Relaxed structures: AgAlTe2

Films of AgAlTe2 with (11-20) faces were cut to different thicknesses. Each has the bulk's composition, and bare surfaces. Indices refer to the conventional cell of the ordered crystal (P3m1). The in-plane lattice was held at the bulk's, and all atoms relaxed.

The (11-20) surface of AgAlTe2 (P3m1), 4.4 Å film, relaxed in PBEsol (GPAW):
8
Lattice="7.2362 0 0 0 7.6212 0 0 0 15.2031" pbc="T T F"
Te 1.003 3.883 5.936
Te 4.653 6.333 6.778
Al 3.202 4.216 7.129
Ag 0.176 5.892 7.489
Ag 0.176 2.081 7.714
Al 3.202 0.406 8.075
Te 4.653 2.522 8.425
Te 1.003 0.072 9.268

The (11-20) surface of AgAlTe2 (P3m1), 6.6 Å film, relaxed in PBEsol (GPAW):
12
Lattice="7.2362 0 0 0 7.6212 0 0 0 17.4063" pbc="T T F"
Te 0.994 3.551 6.019
Te 4.543 6.344 6.589
Al 3.141 4.229 7.126
Ag 7.226 5.765 7.218
Te 0.929 0.224 8.703
Te 4.612 2.571 8.703
Ag 0.714 3.188 8.703
Al 3.507 7.588 8.703
Ag 7.226 5.765 10.189
Al 3.141 4.229 10.28
Te 4.543 6.344 10.817
Te 0.994 3.551 11.388

The (11-20) surface of AgAlTe2 (P3m1), 8.8 Å film, relaxed in PBEsol (GPAW):
16
Lattice="7.2362 0 0 0 7.6212 0 0 0 19.6094" pbc="T T F"
Te 0.976 3.58 5.763
Te 4.609 6.244 6.862
Al 2.871 4.302 7.247
Ag 0.167 5.604 7.37
Ag 0.403 2.89 8.352
Te 4.538 2.618 8.596
Al 3.556 0.04 8.794
Te 0.945 0.127 8.801
Te 0.945 3.937 10.808
Al 3.556 3.85 10.816
Te 4.538 6.429 11.013
Ag 0.403 6.7 11.258
Ag 0.167 1.793 12.239
Al 2.871 0.491 12.362
Te 4.609 2.434 12.747
Te 0.976 7.391 13.846
